Relaxed structures: AuGaNI

In AuGaNI, every Ga atom was replaced by Al or In. Each began in the structure of AuGaNI, and the atoms and the lattice relaxed within its symmetry.

AuGaNI (R3m), unstable to distortion according to a learned potential, relaxed in LDA (SIESTA) (doubtful: it relaxed to a cell whose proportions differ from the given one's by over 8%):
{"group": "R3m", "cell": {"a": 3.157, "c": 26.693}, "sites": [["Au", "3a", 0, 0, 0.4793], ["Ga", "3a", 0, 0, 0.0541], ["I", "3a", 0, 0, 0.2553], ["N", "3a", 0, 0, 0.7113]]}

AuAlNI (R3m), unstable to distortion according to a learned potential, relaxed in LDA (SIESTA) (doubtful: it relaxed to a cell whose proportions differ from the given one's by over 8%):
{"group": "R3m", "cell": {"a": 3.11, "c": 26.795}, "sites": [["Al", "3a", 0, 0, 0.0533], ["Au", "3a", 0, 0, 0.4773], ["I", "3a", 0, 0, 0.2564], ["N", "3a", 0, 0, 0.7129]]}

AuInNI (R3m), unstable to distortion according to a learned potential, relaxed in rev-vdW-DF2 (VASP):
{"group": "R3m", "cell": {"a": 3.729, "c": 21.485}, "sites": [["Au", "3a", 0, 0, 0.4879], ["I", "3a", 0, 0, 0.2448], ["In", "3a", 0, 0, 0.0573], ["N", "3a", 0, 0, 0.7101]]}

AuInNI (R3m), unstable to distortion according to a learned potential, relaxed in LDA (SIESTA):
{"group": "R3m", "cell": {"a": 3.654, "c": 21.191}, "sites": [["Au", "3a", 0, 0, 0.4873], ["I", "3a", 0, 0, 0.2468], ["In", "3a", 0, 0, 0.0581], ["N", "3a", 0, 0, 0.7077]]}

AuInNI (R3m), held on the lattice of AuGaNI, relaxed in r2SCAN+D3(BJ) (VASP):
{"group": "R3m", "cell": {"a": 3.159, "c": 29.322}, "sites": [["Au", "3a", 0, 0, 0.4784], ["I", "3a", 0, 0, 0.2589], ["In", "3a", 0, 0, 0.0635], ["N", "3a", 0, 0, 0.6992]]}

AuInNI (R3m), held on the lattice of AuGaNI, relaxed in rev-vdW-DF2 (VASP):
{"group": "R3m", "cell": {"a": 3.176, "c": 29.085}, "sites": [["Au", "3a", 0, 0, 0.5208], ["I", "3a", 0, 0, 0.7406], ["In", "3a", 0, 0, 0.9365], ["N", "3a", 0, 0, 0.3021]]}

AuInNI (R3m), held on the lattice of AuGaNI, relaxed in LDA (SIESTA) (doubtful: it relaxed to a cell whose proportions differ from the given one's by over 8%):
{"group": "R3m", "cell": {"a": 3.157, "c": 26.699}, "sites": [["Au", "3a", 0, 0, 0.5157], ["I", "3a", 0, 0, 0.7414], ["In", "3a", 0, 0, 0.9367], ["N", "3a", 0, 0, 0.3061]]}
